Relaxed structures: La3Rh2

One point defect at a time was put into La3Rh2: Rh vacancy; La vacancy (14-fold site). The perfect cell has 30 atoms. Its lattice was held, and the atoms relaxed.

La3Rh2 (R-3), relaxed in r2SCAN:
{"group": "R-3", "cell": {"a": 8.977, "c": 17.064}, "sites": [["La", "3a", 0, 0, 0], ["La", "6c", 0, 0, 0.203], ["La", "18f", 0.0191, 0.7559, 0.5921], ["Rh", "18f", 0.0196, 0.4065, 0.5709]]}

La3Rh2 (R-3), relaxed in PBEsol:
{"group": "R-3", "cell": {"a": 8.845, "c": 16.763}, "sites": [["La", "3a", 0, 0, 0], ["La", "6c", 0, 0, 0.2032], ["La", "18f", 0.0171, 0.7564, 0.5923], ["Rh", "18f", 0.0199, 0.4067, 0.5705]]}

A neutral Rh vacancy in La3Rh2 (R-3), 30-atom cell, relaxed in r2SCAN:
29
Lattice="4.4887 7.7746 0 4.4887 -7.7746 0 -4.4887 2.5915 -11.3758" pbc="T T T"
La 4.361 2.638 -11.346
La 0.967 -1.983 -10.146
La -2.283 0.236 -10.098
La 1.186 1.903 -9.906
Rh 3.496 0.24 -9.836
Rh 2.802 4.561 -9.822
Rh -1.972 3.079 -9.706
La -0.005 5.235 -9.19
La 4.496 2.613 -7.892
Rh 0.892 7.611 -7.366
Rh 1.954 -2.979 -7.335
Rh 1.658 3.176 -7.286
La 3.23 5.907 -7.001
La 2.299 -0.172 -6.947
La -1 2.012 -6.906
La 0.021 5.159 -5.706
La 1.315 -3.328 -4.454
La 5.521 0.513 -4.444
La 2.233 2.722 -4.395
Rh 2.639 5.564 -4.088
Rh 3.489 -5.176 -4.03
Rh 2.98 -0.617 -3.932
La 0.081 -0.08 -3.51
La 4.587 -2.517 -2.218
Rh 0.817 2.376 -1.684
Rh 1.719 -2.167 -1.63
La 6.797 2.595 -1.298
La 3.572 4.617 -1.327
La 3.075 0.733 -1.184

A neutral Rh vacancy in La3Rh2 (R-3), 30-atom cell, relaxed in PBEsol:
29
Lattice="4.4223 7.6597 0 4.4223 -7.6597 0 -4.4223 2.5532 -11.1753" pbc="T T T"
La 4.345 2.581 -11.164
La 0.968 -1.947 -9.958
La -2.233 0.196 -9.929
La 1.164 1.876 -9.778
Rh 3.454 0.233 -9.634
Rh 2.763 4.507 -9.646
Rh -1.927 3.018 -9.541
La -0.01 5.156 -9.019
La 4.421 2.568 -7.76
Rh 1.902 -2.937 -7.213
Rh 1.624 3.139 -7.183
Rh 0.879 7.503 -7.231
La 3.191 5.811 -6.868
La 2.244 -0.146 -6.813
La -0.999 1.979 -6.801
La 0.002 5.082 -5.59
La 1.268 -3.287 -4.365
La 5.45 0.525 -4.369
La 2.206 2.669 -4.328
Rh 2.585 5.49 -4.006
Rh 3.458 -5.064 -3.94
Rh 2.918 -0.605 -3.872
La 0.076 -0.079 -3.454
La 4.523 -2.483 -2.16
Rh 1.686 -2.112 -1.602
Rh 0.821 2.353 -1.645
La 6.677 2.531 -1.262
La 3.496 4.524 -1.291
La 3.073 0.734 -1.183

A neutral La vacancy (14-fold site) in La3Rh2 (R-3), 30-atom cell, relaxed in r2SCAN:
{"group": "R-3", "cell": {"a": 8.977, "c": 34.127}, "sites": [["La", "3b", 0, 0, 0.5], ["La", "6c", 0, 0, 0.0907], ["La", "6c", 0, 0, 0.3993], ["La", "18f", 0.0141, 0.2653, 0.2029], ["La", "18f", 0.0284, 0.2868, 0.7002], ["Rh", "18f", 0.0031, 0.3774, 0.283], ["Rh", "18f", 0.0109, 0.6118, 0.2143]]}

A neutral La vacancy (14-fold site) in La3Rh2 (R-3), 30-atom cell, relaxed in PBEsol:
{"group": "R-3", "cell": {"a": 8.845, "c": 33.526}, "sites": [["La", "3b", 0, 0, 0.5], ["La", "6c", 0, 0, 0.0899], ["La", "6c", 0, 0, 0.3993], ["La", "18f", 0.013, 0.7511, 0.2029], ["La", "18f", 0.0256, 0.7437, 0.7006], ["Rh", "18f", 0.0008, 0.622, 0.283], ["Rh", "18f", 0.0116, 0.4001, 0.2145]]}
